Relaxed structures: MgZrPd2

In MgZrPd2, a fraction x of the Pd atoms was replaced by Pt. Every composition used one cell of 16 atoms with 8 of these sites, and the atoms and the lattice relaxed.

MgZrPd2 (Cmcm), relaxed in r2SCAN (our DFT code):
{"group": "Cmcm", "cell": {"a": 4.392, "b": 7.6, "c": 8.564}, "sites": [["Mg", "4a", 0, 0, 0], ["Pd", "8f", 0, 0.3335, 0.5893], ["Zr", "4c", 0, 0.3334, 0.25]]}

MgZrPd2 (Cmcm), relaxed in PBEsol (our DFT code):
{"group": "Cmcm", "cell": {"a": 4.379, "b": 7.573, "c": 8.454}, "sites": [["Mg", "4a", 0, 0, 0], ["Pd", "8f", 0, 0.3335, 0.5889], ["Zr", "4c", 0, 0.3334, 0.25]]}

MgZrPd2 (Cmcm), relaxed in BEEF-vdW (VASP):
{"group": "Cmcm", "cell": {"a": 4.453, "b": 7.703, "c": 8.641}, "sites": [["Mg", "4a", 0, 0, 0], ["Pd", "8f", 0, 0.3335, 0.5892], ["Zr", "4c", 0, 0.3334, 0.25]]}

MgZrPd2 (Cmcm), relaxed in HSE06 (our DFT code):
{"group": "Cmcm", "cell": {"a": 4.387, "b": 7.59, "c": 8.571}, "sites": [["Mg", "4a", 0, 0, 0], ["Pd", "8f", 0, 0.3336, 0.589], ["Zr", "4c", 0, 0.3336, 0.25]]}

Mg4Zr4Pd7Pt (Cm), relaxed in PBEsol (our DFT code):
{"group": "Cm", "cell": {"a": 18.545, "b": 4.375, "c": 7.572, "beta": 114.07}, "sites": [["Mg", "2a", 0.0016, 0, 0.0007], ["Mg", "2a", 0.2493, 0.5, 0.7483], ["Mg", "2a", 0.2506, 0, 0.2515], ["Mg", "2a", 0.4986, 0, 0.4995], ["Pd", "2a", 0.044, 0, 0.3782], ["Pd", "2a", 0.0444, 0.5, 0.8771], ["Pd", "2a", 0.2047, 0, 0.5379], ["Pd", "2a", 0.2048, 0.5, 0.0386], ["Pd", "2a", 0.2947, 0.5, 0.4613], ["Pd", "2a", 0.4551, 0.5, 0.6225], ["Pd", "2a", 0.458, 0, 0.1237], ["Pt", "2a", 0.2957, 0, 0.9622], ["Zr", "2a", 0.1257, 0, 0.7922], ["Zr", "2a", 0.1258, 0.5, 0.2925], ["Zr", "2a", 0.3732, 0.5, 0.2006], ["Zr", "2a", 0.374, 0, 0.7131]]}

Mg4Zr4Pd7Pt (Cm), relaxed in BEEF-vdW (VASP):
{"group": "Cm", "cell": {"a": 18.938, "b": 4.446, "c": 7.697, "beta": 113.95}, "sites": [["Mg", "2a", 0.002, 0, 0.0011], ["Mg", "2a", 0.249, 0.5, 0.7482], ["Mg", "2a", 0.251, 0, 0.2518], ["Mg", "2a", 0.4982, 0, 0.4993], ["Pd", "2a", 0.0441, 0, 0.3786], ["Pd", "2a", 0.0446, 0.5, 0.8771], ["Pd", "2a", 0.2045, 0, 0.5372], ["Pd", "2a", 0.2045, 0.5, 0.0387], ["Pd", "2a", 0.295, 0.5, 0.4615], ["Pd", "2a", 0.4548, 0.5, 0.6224], ["Pd", "2a", 0.4579, 0, 0.1237], ["Pt", "2a", 0.2958, 0, 0.9622], ["Zr", "2a", 0.1259, 0.5, 0.2927], ["Zr", "2a", 0.1261, 0, 0.7926], ["Zr", "2a", 0.3728, 0.5, 0.1985], ["Zr", "2a", 0.3738, 0, 0.7145]]}

Mg4Zr4Pd7Pt (Cm), relaxed in HSE06 (our DFT code):
{"group": "Cm", "cell": {"a": 18.762, "b": 4.382, "c": 7.588, "beta": 113.82}, "sites": [["Mg", "2a", 0.0017, 0.5, 0.5004], ["Mg", "2a", 0.2494, 0.5, 0.7485], ["Mg", "2a", 0.2504, 0, 0.2515], ["Mg", "2a", 0.4984, 0.5, 0.9995], ["Pd", "2a", 0.042, 0.5, 0.8763], ["Pd", "2a", 0.0451, 0, 0.3774], ["Pd", "2a", 0.2052, 0, 0.5388], ["Pd", "2a", 0.2952, 0, 0.9619], ["Pd", "2a", 0.2954, 0.5, 0.4618], ["Pd", "2a", 0.4554, 0, 0.1223], ["Pd", "2a", 0.4559, 0.5, 0.6217], ["Pt", "2a", 0.2043, 0.5, 0.0379], ["Zr", "2a", 0.1265, 0.5, 0.2857], ["Zr", "2a", 0.1277, 0, 0.8022], ["Zr", "2a", 0.3736, 0.5, 0.2067], ["Zr", "2a", 0.374, 0, 0.7075]]}

Mg4Zr4Pd3Pt5 (Cm), relaxed in PBEsol (our DFT code):
{"group": "Cm", "cell": {"a": 18.636, "b": 4.362, "c": 7.55, "beta": 113.9}, "sites": [["Mg", "2a", 0.0001, 0.5, 0.5009], ["Mg", "2a", 0.2489, 0.5, 0.7499], ["Mg", "2a", 0.2514, 0, 0.2506], ["Mg", "2a", 0.4997, 0.5, 0.9987], ["Pd", "2a", 0.0445, 0, 0.7109], ["Pd", "2a", 0.2938, 0, 0.6281], ["Pd", "2a", 0.2942, 0.5, 0.1266], ["Pt", "2a", 0.0457, 0.5, 0.2126], ["Pt", "2a", 0.2038, 0, 0.8714], ["Pt", "2a", 0.2068, 0.5, 0.3728], ["Pt", "2a", 0.4536, 0, 0.7866], ["Pt", "2a", 0.4536, 0.5, 0.287], ["Zr", "2a", 0.1247, 0, 0.4534], ["Zr", "2a", 0.1255, 0.5, 0.9633], ["Zr", "2a", 0.3768, 0, 0.0436], ["Zr", "2a", 0.3769, 0.5, 0.5436]]}

Mg4Zr4Pd3Pt5 (Cm), relaxed in BEEF-vdW (VASP):
{"group": "Cm", "cell": {"a": 19.022, "b": 4.424, "c": 7.659, "beta": 113.72}, "sites": [["Mg", "2a", 0.2484, 0.5, 0.7496], ["Mg", "2a", 0.2514, 0, 0.2504], ["Mg", "2a", 0.4995, 0.5, 0.9987], ["Mg", "2a", 0.5, 0, 0.5007], ["Pd", "2a", 0.0448, 0, 0.7111], ["Pd", "2a", 0.294, 0, 0.6287], ["Pd", "2a", 0.2945, 0.5, 0.1268], ["Pt", "2a", 0.0461, 0.5, 0.2129], ["Pt", "2a", 0.2035, 0, 0.8712], ["Pt", "2a", 0.2068, 0.5, 0.3726], ["Pt", "2a", 0.4533, 0, 0.7863], ["Pt", "2a", 0.4533, 0.5, 0.2869], ["Zr", "2a", 0.1245, 0, 0.4521], ["Zr", "2a", 0.1255, 0.5, 0.9642], ["Zr", "2a", 0.3771, 0.5, 0.5439], ["Zr", "2a", 0.3773, 0, 0.044]]}

Mg4Zr4Pd3Pt5 (Cm), relaxed in HSE06 (our DFT code):
{"group": "Cm", "cell": {"a": 18.828, "b": 4.365, "c": 7.557, "beta": 113.65}, "sites": [["Mg", "2a", 0.0001, 0.5, 0.501], ["Mg", "2a", 0.0001, 0, 0.9989], ["Mg", "2a", 0.2486, 0.5, 0.7476], ["Mg", "2a", 0.2514, 0, 0.2528], ["Pd", "2a", 0.2057, 0, 0.5384], ["Pd", "2a", 0.2063, 0.5, 0.0407], ["Pd", "2a", 0.4556, 0.5, 0.6222], ["Pt", "2a", 0.0464, 0, 0.379], ["Pt", "2a", 0.0465, 0.5, 0.8799], ["Pt", "2a", 0.2934, 0, 0.9593], ["Pt", "2a", 0.2965, 0.5, 0.4643], ["Pt", "2a", 0.4543, 0, 0.1213], ["Zr", "2a", 0.1225, 0.5, 0.2895], ["Zr", "2a", 0.1226, 0, 0.7889], ["Zr", "2a", 0.3744, 0, 0.7134], ["Zr", "2a", 0.3756, 0.5, 0.2029]]}

Mg2Zr2PdPt3 (Imm2), relaxed in PBEsol (our DFT code):
{"group": "Imm2", "cell": {"a": 4.36, "b": 17.065, "c": 7.543}, "sites": [["Mg", "4d", 0, 0.1263, 0], ["Mg", "4d", 0, 0.3756, 0], ["Pd", "4d", 0, 0.1684, 0.3341], ["Pt", "4d", 0, 0.08, 0.6672], ["Pt", "4d", 0, 0.3274, 0.3325], ["Pt", "4d", 0, 0.4198, 0.666], ["Zr", "2a", 0, 0, 0.3335], ["Zr", "2b", 0, 0.5, 0.333], ["Zr", "4d", 0, 0.2494, 0.6668]]}

Mg2Zr2PdPt3 (Imm2), relaxed in BEEF-vdW (VASP):
{"group": "Imm2", "cell": {"a": 4.42, "b": 17.441, "c": 7.648}, "sites": [["Mg", "4d", 0, 0.1263, 0.0003], ["Mg", "4d", 0, 0.3758, 0.9996], ["Pd", "4d", 0, 0.1686, 0.6658], ["Pt", "4d", 0, 0.0796, 0.3328], ["Pt", "4d", 0, 0.3269, 0.6675], ["Pt", "4d", 0, 0.42, 0.334], ["Zr", "2a", 0, 0, 0.6666], ["Zr", "2b", 0, 0.5, 0.6669], ["Zr", "4d", 0, 0.2492, 0.3331]]}

Mg2Zr2PdPt3 (Imm2), relaxed in HSE06 (our DFT code):
{"group": "Imm2", "cell": {"a": 4.365, "b": 17.257, "c": 7.547}, "sites": [["Mg", "4d", 0, 0.1239, 0.9998], ["Mg", "4d", 0, 0.3736, 0], ["Pd", "4d", 0, 0.3317, 0.6659], ["Pt", "4d", 0, 0.0801, 0.3343], ["Pt", "4d", 0, 0.1727, 0.6676], ["Pt", "4d", 0, 0.4202, 0.3323], ["Zr", "2a", 0, 0, 0.6672], ["Zr", "2b", 0, 0.5, 0.6662], ["Zr", "4d", 0, 0.2509, 0.3332]]}

MgZrPt2 (Cmcm), relaxed in r2SCAN (our DFT code):
{"group": "Cmcm", "cell": {"a": 4.362, "b": 7.552, "c": 8.666}, "sites": [["Mg", "4a", 0, 0, 0], ["Pt", "8f", 0, 0.3332, 0.5915], ["Zr", "4c", 0, 0.3333, 0.25]]}

MgZrPt2 (Cmcm), relaxed in PBEsol (our DFT code):
{"group": "Cmcm", "cell": {"a": 4.354, "b": 7.536, "c": 8.559}, "sites": [["Mg", "4a", 0, 0, 0], ["Pt", "8f", 0, 0.3333, 0.5909], ["Zr", "4c", 0, 0.3333, 0.25]]}

MgZrPt2 (Cmcm), relaxed in BEEF-vdW (VASP):
{"group": "Cmcm", "cell": {"a": 4.411, "b": 7.636, "c": 8.745}, "sites": [["Mg", "4a", 0, 0, 0], ["Pt", "8f", 0, 0.3333, 0.5916], ["Zr", "4c", 0, 0.3333, 0.25]]}

MgZrPt2 (Cmcm), relaxed in HSE06 (our DFT code):
{"group": "Cmcm", "cell": {"a": 4.358, "b": 7.544, "c": 8.644}, "sites": [["Mg", "4a", 0, 0, 0], ["Pt", "8f", 0, 0.3332, 0.5909], ["Zr", "4c", 0, 0.3333, 0.25]]}
